Relaxed structures: KGeI3

In KGeI3, every Ge atom was replaced by Cd or Sn. Each began in the structure of KGeI3, and the atoms and the lattice relaxed within its symmetry.

KGeI3 (Pm-3m), unstable to distortion according to a learned potential, relaxed in PBEsol (GPAW):
{"group": "Pm-3m", "cell": {"a": 5.813}, "sites": [["Ge", "1b", 0.5, 0.5, 0.5], ["I", "3c", 0, 0.5, 0.5], ["K", "1a", 0, 0, 0]]}

KCdI3 (Pm-3m), unstable to distortion according to a learned potential, relaxed in r2SCAN (VASP):
{"group": "Pm-3m", "cell": {"a": 5.944}, "sites": [["Cd", "1b", 0.5, 0.5, 0.5], ["I", "3c", 0, 0.5, 0.5], ["K", "1a", 0, 0, 0]]}

KCdI3 (Pm-3m), unstable to distortion according to a learned potential, relaxed in PBEsol (GPAW):
{"group": "Pm-3m", "cell": {"a": 5.859}, "sites": [["Cd", "1b", 0.5, 0.5, 0.5], ["I", "3c", 0, 0.5, 0.5], ["K", "1a", 0, 0, 0]]}

KSnI3 (Pm-3m), unstable to distortion according to a learned potential, relaxed in r2SCAN (VASP):
{"group": "Pm-3m", "cell": {"a": 6.195}, "sites": [["I", "3c", 0, 0.5, 0.5], ["K", "1a", 0, 0, 0], ["Sn", "1b", 0.5, 0.5, 0.5]]}

KSnI3 (Pm-3m), unstable to distortion according to a learned potential, relaxed in PBEsol (GPAW):
{"group": "Pm-3m", "cell": {"a": 6.111}, "sites": [["I", "3c", 0, 0.5, 0.5], ["K", "1a", 0, 0, 0], ["Sn", "1b", 0.5, 0.5, 0.5]]}

KSnI3 (Pm-3m), held on the lattice of KGeI3, relaxed in r2SCAN (VASP):
{"group": "Pm-3m", "cell": {"a": 5.91}, "sites": [["I", "3c", 0, 0.5, 0.5], ["K", "1a", 0, 0, 0], ["Sn", "1b", 0.5, 0.5, 0.5]]}

KSnI3 (Pm-3m), held on the lattice of KGeI3, relaxed in PBEsol (GPAW):
{"group": "Pm-3m", "cell": {"a": 5.835}, "sites": [["I", "3c", 0, 0.5, 0.5], ["K", "1a", 0, 0, 0], ["Sn", "1b", 0.5, 0.5, 0.5]]}
